Ca2GeSe4 (P21/m)

This crystal was modelled from Ba2GeSe4 (P21/m) by replacing Ba by Ca.

The geometry is from HSE06 (VASP, 520 eV cutoff) under symmetry constraints. Values from r2SCAN (VASP) and the machine-learned potential PET-OMAD-S follow a separate relaxation.

Computing times, on virtual CPUs of a shared AMD EPYC server
Method | k-points | One run
HSE06 (VASP) | 2×2×2 | 4 min on 12 CPUs
r2SCAN (VASP) | 4×3×3 | 4.8 min on 2 CPUs
MS1 (VASP) | 4×3×3 | 3.9 min on 2 CPUs
PET-OMAD-S | n/a | under 1 s on 1 CPU
One run is the wall time to compute the 14-atom cell from scratch, at fixed geometry with those k-points, plus any analysis of its bands, orbitals and charges, which differs between methods. Semilocal runs correct the energies, forces and stresses of HSE06 (VASP) for a coarse k-mesh, and a single run's time leaves them out.

A machine-learned potential finds that this structure, once disturbed, distorts and gains at least 21 meV per atom. The HSE06 k-mesh is coarse, which can put its gap about 0.1 eV off.

The crystal is monoclinic (P21/m). Its primitive cell in extended XYZ format, in Å:
14
Lattice="6.8659 0 0.2504 0 7.0153 0 -2.64 0 7.5823" pbc="T T T"
Ge 4.695 1.754 1.628
Ge -0.469 5.261 6.204
Se 2.888 1.754 3.095
Se 1.337 5.261 4.737
Se 1.545 1.754 6.946
Se 2.681 5.261 0.887
Se 6.153 3.529 2.148
Se -1.927 3.487 5.685
Se -1.927 0.021 5.685
Se 6.153 6.994 2.148
Ca 1.433 1.754 0.506
Ca 2.793 5.261 7.327
Ca 0.114 1.754 4.272
Ca 4.111 5.261 3.561

Ca has 6 Se at 2.97 to 3.11 Å; Ge has 4 Se at 2.32 to 2.35 Å.

Property | HSE06 | r2SCAN | PET-OMAD-S
Band gap (eV) | 2.15 | 1.60 | n/a
Formation energy (eV/atom) | −1.318 | −1.375 | −1.193
Volume per atom (Å³) | 26.42 | 26.35 | 25.09
Harmonic-mean hole mass (m_e) | n/a | 0.51 | n/a

In HSE06 the valence edge is mainly Se p; the conduction edge is mainly Se p and Ge s. PBEsol in the program VASP disagrees on the band gap, giving 0.98 eV.

At 0 K, PET-OMAD-S finds it unstable, with imaginary vibration at the zone centre (down to 67i cm⁻¹).